Relaxed structures: Y2Ga2AlInN6

The Al and Ga atoms of Y2Ga2AlInN6 were arranged in different patterns on the sites that they share. All patterns used one cell of 24 atoms with 6 of these sites, and the atoms and the lattice relaxed.

Y2Ga2AlInN6 (P1), P1 order with 71% unlike pairs, relaxed in PBE:
24
Lattice="5.2372 -3.0133 -0.0016 -0.016 5.9958 -5.3671 -0.0097 6.0127 5.386" pbc="T T T"
Ga 1.768 5.016 -5.31
N 3.28 3.806 -4.795
Y 5.197 1.114 -2.563
In 3.401 3.975 -2.611
Ga 1.802 6.989 -2.623
N 0.099 7.917 -2.189
N 1.801 5.189 -1.888
N 3.272 1.98 -1.829
N 3.26 7.984 -1.819
Y 0.05 1.911 0.136
Al 3.426 1.961 0.056
Ga 1.771 5.024 0.067
Y 0.038 7.916 0.146
Al 3.413 7.965 0.065
N 5.177 1.194 0.474
N 5.165 7.199 0.484
N 3.283 3.815 0.582
N 2.007 0.874 0.773
N 1.994 6.878 0.783
Y 5.2 1.122 2.814
In 3.404 3.983 2.766
Ga 1.806 6.998 2.753
N 0.102 7.926 3.188
N 1.804 5.198 3.489

Y2Ga2AlInN6 (P1), P1 order with 57% unlike pairs, relaxed in PBE:
24
Lattice="5.2402 -3.0161 -0.0044 -0.0147 5.9986 -5.3681 -0.0172 6.0101 5.3811" pbc="T T T"
N 3.248 3.881 -4.801
Ga 1.793 6.978 -2.654
Y 5.197 1.113 -2.569
In 3.393 3.982 -2.614
N 0.097 7.915 -2.203
N 1.793 5.192 -1.886
N 3.264 7.98 -1.888
N 3.273 1.986 -1.835
Al 1.793 -0.972 0.051
Y 0.044 1.915 0.142
Al 3.416 1.948 0.056
Ga 1.761 5.009 0.062
Y 0.039 7.909 0.136
Ga 3.419 7.969 0.062
N 5.173 1.189 0.475
N 0.025 10.213 0.476
N 3.277 3.81 0.576
N 1.998 0.825 0.742
N 1.958 6.846 0.806
Y 5.22 1.121 2.813
In 3.392 3.999 2.76
Ga 1.791 6.988 2.775
N 0.089 7.928 3.191
N 1.807 5.202 3.544

Y2Ga2AlInN6 (P1), P1 order with 50% unlike pairs, relaxed in PBE:
24
Lattice="5.2441 -3.016 -0.0031 -0.0112 6.0068 -5.3594 -0.0156 6.0104 5.3635" pbc="T T T"
Al 1.774 5.034 -5.296
N 3.246 3.888 -4.804
Y 5.215 1.124 -2.55
In 3.407 4.016 -2.615
Al 1.794 6.988 -2.632
N 0.147 7.894 -2.212
N 3.274 2.001 -1.885
N 1.807 5.249 -1.904
N 3.238 7.963 -1.916
Ga 1.773 5.027 0.043
Ga 3.42 7.975 0.042
Y 0.048 1.887 0.134
Ga 3.41 1.944 0.069
Y 0.05 7.929 0.139
N -0.008 4.16 0.477
N 0.02 10.225 0.467
N 3.298 3.87 0.58
N 1.962 0.796 0.821
N 1.959 6.855 0.789
Ga 1.786 6.988 2.75
Y 5.222 1.105 2.807
In 3.386 3.996 2.766
N 0.087 7.93 3.165
N 1.796 5.21 3.538

Y2Ga2AlInN6 (P1), P1 order with 43% unlike pairs, relaxed in PBE:
24
Lattice="5.2366 -3.0148 -0.0052 -0.0114 6.0003 -5.3678 -0.0153 6.0123 5.3813" pbc="T T T"
Ga 1.785 5.026 -5.312
N 3.311 3.86 -4.775
Y 5.208 1.122 -2.573
In 3.391 3.984 -2.592
Ga 1.795 6.978 -2.626
N 0.099 7.916 -2.193
N 3.263 7.998 -1.884
N 3.274 1.972 -1.839
N 1.801 5.198 -1.832
Y 0.068 1.941 0.137
Al 3.432 1.97 0.053
Al 1.758 5.015 0.058
Y 0.021 7.885 0.14
Ga 3.404 7.956 0.064
N 5.22 1.247 0.461
N 3.216 3.834 0.55
N -0.016 10.163 0.486
N 2.011 0.874 0.772
N 1.95 6.8 0.778
In 3.392 4.001 2.737
Ga 1.793 6.994 2.747
Y 5.204 1.117 2.817
N 0.092 7.933 3.181
N 1.799 5.202 3.49
